Relaxed structures: Ge2SiN4

One point defect at a time was put into Ge2SiN4: Ge vacancy; Li interstitial. The perfect cell has 28 atoms. Its lattice was held, and the atoms relaxed.

A neutral Ge vacancy in Ge2SiN4 (I-42d), 28-atom cell, spin-polarized, relaxed in r2SCAN (VASP):
27
Lattice="0 0 6.6103 -6.7279 0 0 0 -6.7279 0" pbc="T T T"
N -4.744 -6.555 0.622
N -1.872 -0.119 0.7
Ge -0.899 -1.701 0.843
Ge -5.823 -5.059 0.861
N -1.913 -3.209 0.896
N -4.735 -3.57 1.018
Si -3.348 -6.723 1.634
N -0.076 -5.289 2.369
N -6.61 -1.475 2.388
Ge -5.046 -2.482 2.479
N -3.288 -5.289 2.588
N -3.481 -1.475 2.57
Si -0.016 -6.723 3.324
N -5.357 -3.57 3.94
Ge -4.269 -5.059 4.096
N -1.451 -3.209 4.061
Ge -2.465 -1.701 4.115
N -5.348 -6.555 4.336
N -1.492 -0.119 4.258
Si -0.009 -3.345 4.993
N -3.173 -4.747 5.563
N -3.582 -1.947 5.563
Ge -1.682 -5.806 5.784
Ge -5.046 -0.887 5.784
N -0.19 -4.747 6.005
N -6.51 -1.947 6.005
Si -3.355 -3.345 6.575

A neutral Li interstitial in Ge2SiN4 (I-42d), 28-atom cell, relaxed in r2SCAN (VASP):
29
Lattice="0 0 6.6103 -6.7279 0 0 0 -6.7279 0" pbc="T T T"
Si -3.297 -3.37 0.012
Li -6.661 -3.37 0.656
N -4.695 -0.005 0.682
N -1.898 -0.007 0.682
Ge -5.62 -5.219 0.856
Ge -0.974 -1.52 0.856
N -4.74 -3.525 0.989
N -1.854 -3.215 0.989
Si -3.297 -0.006 1.692
N -0.045 -5.306 2.326
N -6.549 -1.433 2.326
Ge -1.637 -4.318 2.495
Ge -4.956 -2.422 2.495
N -3.201 -5.301 2.649
N -3.392 -1.439 2.649
Si -6.661 -0.006 3.324
N -5.223 -3.486 3.983
N -1.37 -3.253 3.983
Ge -4.244 -5.052 4.155
Ge -2.35 -1.687 4.155
N -5.238 -6.611 4.306
N -1.356 -0.128 4.306
Si -6.661 -3.37 4.911
N -3.185 -4.792 5.646
N -3.409 -1.947 5.646
Ge -1.612 -5.745 5.759
Ge -4.981 -0.994 5.759
N -0.025 -4.781 5.971
N -6.568 -1.958 5.971
